Tetragonal Au2GaAsSe4 from first principles

Au2GaAsSe4 was built from Ag2GaAsSe4 (I-4) by replacing Ag by Au.

How was it computed?
HSE06: hybrid DFT (VASP), gave the structure
r2SCAN: meta-GGA DFT (VASP), relaxed for itself
PET-OMat-S+D3(BJ): machine-learned potential, relaxed for itself

Computing times, on virtual CPUs of a shared Intel Xeon server
Method | k-points | One run
HSE06 (VASP) | 2×2×2 | 9.6 min on 1 CPU
r2SCAN (VASP) | 5×5×5 | 3.5 min on 4 CPUs
LAK (VASP) | 5×5×5 | 3.7 min on 2 CPUs
SCAN+rVV10 (VASP) | 5×5×5 | 3.8 min on 2 CPUs
PBE0-1/3 (VASP) | 3×3×3 | 2.2 min on 12 CPUs
PET-OMat-S+D3(BJ) | n/a | under 1 s on 1 CPU
One run is the wall time to compute the 8-atom cell from scratch, at fixed geometry with those k-points, plus any analysis of its bands, orbitals and charges, which differs between methods. Semilocal runs correct the energies, forces and stresses of HSE06 (VASP) for a coarse k-mesh, and a single run's time leaves them out.

A machine-learned potential finds that this structure, once disturbed, distorts and gains at least 53 meV per atom. Optical values are for the mean permittivity over polarisations, from direct transitions, broadened by 0.1 eV or more, and lack excitons, local fields and phonons. They have a k-mesh of their own (8×8×8), which can leave them a few per cent off. For HSE06 they come from its own bands, often on a coarser mesh. The onset of absorption is not the band gap. In tests on known crystals, it was typically 23% too low in PBEsol and 8% too low in r2SCAN, but 9% too high with the hybrid HSE06. The HSE06 k-mesh is coarse, which can put its gap about 0.1 eV off.

Where are the atoms?
The crystal is tetragonal (I-4). Its primitive cell in extended XYZ format, in Å:
8
Lattice="-2.9839 2.9839 5.8385 2.9839 -2.9839 5.8385 2.9839 2.9839 -5.8385" pbc="T T T"
Ga 0 0 5.839
As 0 2.984 2.919
Se 1.416 -1.416 7.232
Se 1.568 1.568 -1.394
Se 1.568 4.4 1.394
Se 1.416 1.416 4.445
Au 0 0 0
Au 2.984 0 2.919

What does the calculation predict?
Band gap (eV): HSE06 gives 0.93, r2SCAN gives 0.52
Formation energy (eV/atom): HSE06 gives −0.116, r2SCAN gives −0.090, PET-OMat-S+D3(BJ) gives −0.031
Volume per atom (Å³): HSE06 gives 25.99, r2SCAN gives 25.98, PET-OMat-S+D3(BJ) gives 25.84
Onset of strong absorption (10 per μm), in eV: HSE06 gives 1.59, r2SCAN gives 1.18
Reflectance at 589 nm (%): HSE06 gives 34.5, r2SCAN gives 40.8

In HSE06 the gap is indirect. PBE0-1/3 typically makes a semiconductor's gap 1.1 eV too wide. The hybrid PBE0-1/3 in the program VASP disagrees on the band gap, giving 1.98 eV. PBEsol in the program GPAW disagrees on the band gap, giving 0.25 eV.

What is known of its stability?
At 0 K, PET-OMat-S+D3(BJ) finds a vibration that is very soft or unstable.